Relaxed structures: VSnS4

In VSnS4, every V atom was replaced by Mo or W. Each began in the structure of VSnS4, and the atoms and the lattice relaxed within its symmetry.

WSnS4 (Cmmm), held on the lattice of VSnS4, relaxed in PBEsol (VASP):
{"group": "Cmmm", "cell": {"a": 8.041, "b": 8.058, "c": 3.734}, "sites": [["S", "4g", 0.1837, 0.5, 0], ["S", "4j", 0, 0.2106, 0.5], ["Sn", "2a", 0, 0, 0], ["W", "2c", 0, 0.5, 0.5]]}
